Orthorhombic In8Ga2AsPSb8 from first principles

In8Ga2AsPSb8 was derived from In4AlPSb4 (I-4m2; itself made from InSb by substitution) by replacing 50% of the P by As in an ordered pattern, then replacing Al by Ga.

The geometry is from r2SCAN (VASP, 520 eV cutoff) under symmetry constraints. Single-point runs followed with the hybrid HSE06 (VASP). Values from PBEsol (VASP) and the machine-learned potential MACE-MPA-0 follow a separate relaxation.

Computing times, on virtual CPUs of a shared Intel Xeon server
Method | k-points | One run
r2SCAN (VASP) | 5×5×5 | 9.1 min on 16 CPUs
PBEsol (VASP) | 5×5×5 | 5 min on 16 CPUs
HSE06 (VASP) | 3×3×3 | 71 min on 16 CPUs
MACE-MPA-0 | n/a | under 1 s on 1 CPU
One run is the wall time to compute the 20-atom cell from scratch, at fixed geometry with those k-points, plus any analysis of its bands, orbitals and charges, which differs between methods.

Spin-orbit coupling is left out of the properties listed below, though the crystal holds Sb. The formation energy's elemental references include orthorhombic P.

The crystal is orthorhombic, C222 (No. 21), with a = 6.358 Å, b = 31.882 Å, c = 6.358 Å. Its sites are Ga 4k (1/4, 1/4, 0.248); As 2c (0, 1/2, 1/2); P 2a (0, 0, 0); In 8l (0.245, 0.0446, 0.245), 8l (0.251, 0.1503, 0.748); Sb 4h (0, 0.2960, 1/2), 4g (0, 0.2032, 0), 4h (0, 0.0974, 1/2), 4g (0, 0.4025, 0). Ga has 4 Sb at 2.69 Å.

At 0 K, MACE-MPA-0 finds no imaginary vibration in a supercell of 80 atoms.

Method | Band gap (eV) | Formation energy (eV/atom) | Volume per atom (Å³) | Bulk modulus (GPa)
r2SCAN | 0.00 | −0.244 | 32.22 | n/a
HSE06 | 0.22 | n/a | n/a | n/a
PBEsol | 0.00 | −0.088 | 31.75 | n/a
MACE-MPA-0 | n/a | −0.137 | 33.09 | 45

It has no band gap in r2SCAN.